Crystal record: Mg4CdHgS6 (P2/m)

Mg4CdHgS6 was modelled from Mg4CdZnS6 (P2/m; itself made from Mg2ZnO3 by substitution) by replacing Zn by Hg.

Method
Our DFT code relaxed the cell in HSE06, with our DFT code's soft PAW datasets, plane waves to 420 eV, Gaussian smearing of 0.02 eV. A copy was also relaxed with r2SCAN (our DFT code).

Computing times, on virtual CPUs of a shared AMD EPYC server
Method | k-points | One run
HSE06 (our DFT code) | 4×7×3 | 82 s on 2 CPUs
HSE06 (VASP) | 3×4×2 | not given
r2SCAN (our DFT code) | 4×7×3 | 57 s on 1 CPU
SCAN (VASP) | 4×7×3 | not given
TASK (VASP) | 4×7×3 | not given
SCAN0 (VASP) | 2×4×2 | not given
One run is the wall time to compute the 12-atom cell from scratch, at fixed geometry with those k-points, plus any analysis of its bands, orbitals and charges, which differs between methods. Semilocal runs correct the energies, forces and stresses of HSE06 (VASP) for a coarse k-mesh, and a single run's time leaves them out.

A machine-learned potential finds that this structure, once disturbed, distorts and gains at least 9 meV per atom. Spin-orbit coupling is left out of the properties listed below, though the crystal holds Hg. The formation energy's elemental references include the S8 molecule.

Structure
The crystal is monoclinic (P2/m). Its primitive cell in extended XYZ format, in Å:
12
Lattice="6.4877 0 0.0049 0 3.7477 0 0.0068 0 9.1951" pbc="T T T"
Mg 1.081 1.874 6.092
Mg 2.164 0 3.125
Mg 4.331 0 6.075
Mg 5.413 1.874 3.108
S 1.103 1.874 1.659
S 2.174 0 7.557
S 0.003 0 4.598
S 4.321 0 1.643
S 5.392 1.874 7.541
S 3.247 1.874 4.6
Hg 0 0 0
Cd 3.244 1.874 0.002

Stability
At 0 K, PBEsol in our DFT code finds no imaginary vibration at the zone centre, though the machine-learned potential MACE-MPA-0 finds it unstable against strain.

Properties
Property | HSE06 | r2SCAN
Band gap (eV) | 1.59 | 1.08
Formation energy (eV/atom) | −1.145 | −1.235
Volume per atom (Å³) | 18.63 | 18.73
Harmonic-mean electron mass (m_e) | 0.285 | 0.300

In HSE06 the gap is indirect; the valence edge is mainly S p. SCAN0 typically makes a semiconductor's gap 0.7 eV too wide. The hybrid SCAN0 in the program VASP disagrees on the band gap, giving 2.46 eV. All-electron PBEsol in the program FLEUR disagrees on the band gap, giving 0.62 eV. BLYP in the program VASP has no result, as it relaxes the crystal to another structure.